Relaxed structures: MgSiO3

In MgSiO3, a fraction x of the Si atoms was replaced by Ge. Every composition used one cell of 10 atoms with 2 of these sites, and the atoms and the lattice relaxed.

Mg2SiGeO6 (Cm), relaxed in PBEsol (VASP):
{"group": "Cm", "cell": {"a": 12.908, "b": 2.898, "c": 5.868, "beta": 102.05}, "sites": [["Ge", "2a", 0.3197, 0, 0.6674], ["Mg", "2a", 0.1437, 0.5, 0.2931], ["Mg", "2a", 0.4097, 0.5, 0.2109], ["O", "2a", 0.0288, 0.5, 0.7612], ["O", "2a", 0.1676, 0, 0.0682], ["O", "2a", 0.1727, 0, 0.6035], ["O", "2a", 0.3162, 0.5, 0.4486], ["O", "2a", 0.3465, 0.5, 0.8696], ["O", "2a", 0.4974, 0, 0.2711], ["Si", "2a", 0.0977, 0, 0.8064]]}

Mg2SiGeO6 (Cm), relaxed in r2SCAN (VASP):
{"group": "Cm", "cell": {"a": 12.925, "b": 2.891, "c": 5.842, "beta": 101.88}, "sites": [["Ge", "2a", 0.3192, 0, 0.6669], ["Mg", "2a", 0.1435, 0.5, 0.2931], ["Mg", "2a", 0.4105, 0.5, 0.211], ["O", "2a", 0.03, 0.5, 0.7618], ["O", "2a", 0.1664, 0, 0.0679], ["O", "2a", 0.1725, 0, 0.6037], ["O", "2a", 0.3167, 0.5, 0.4484], ["O", "2a", 0.346, 0.5, 0.8706], ["O", "2a", 0.4976, 0, 0.2701], ["Si", "2a", 0.0976, 0, 0.8065]]}

MgGeO3 (Cm), relaxed in PBEsol (VASP):
{"group": "Cm", "cell": {"a": 12.45, "b": 2.977, "c": 6.019, "beta": 104.03}, "sites": [["Ge", "2a", 0.1677, 0.5, 0.3253], ["Ge", "2a", 0.4042, 0.5, 0.1952], ["Mg", "2a", 0.0954, 0, 0.7926], ["Mg", "2a", 0.3522, 0, 0.6956], ["O", "2a", 0.0057, 0.5, 0.7412], ["O", "2a", 0.1549, 0, 0.1306], ["O", "2a", 0.1772, 0, 0.5409], ["O", "2a", 0.3256, 0.5, 0.917], ["O", "2a", 0.3259, 0.5, 0.4074], ["O", "2a", 0.4911, 0, 0.2542]]}

MgGeO3 (Cm), relaxed in r2SCAN (VASP):
{"group": "Cm", "cell": {"a": 12.42, "b": 2.975, "c": 6.01, "beta": 104.04}, "sites": [["Ge", "2a", 0.0954, 0, 0.8044], ["Ge", "2a", 0.3328, 0, 0.6743], ["Mg", "2a", 0.1481, 0.5, 0.3052], ["Mg", "2a", 0.4049, 0.5, 0.207], ["O", "2a", 0.0079, 0.5, 0.7451], ["O", "2a", 0.174, 0, 0.085], ["O", "2a", 0.1743, 0, 0.5916], ["O", "2a", 0.3237, 0.5, 0.4599], ["O", "2a", 0.3445, 0.5, 0.8697], ["O", "2a", 0.4944, 0, 0.2579]]}
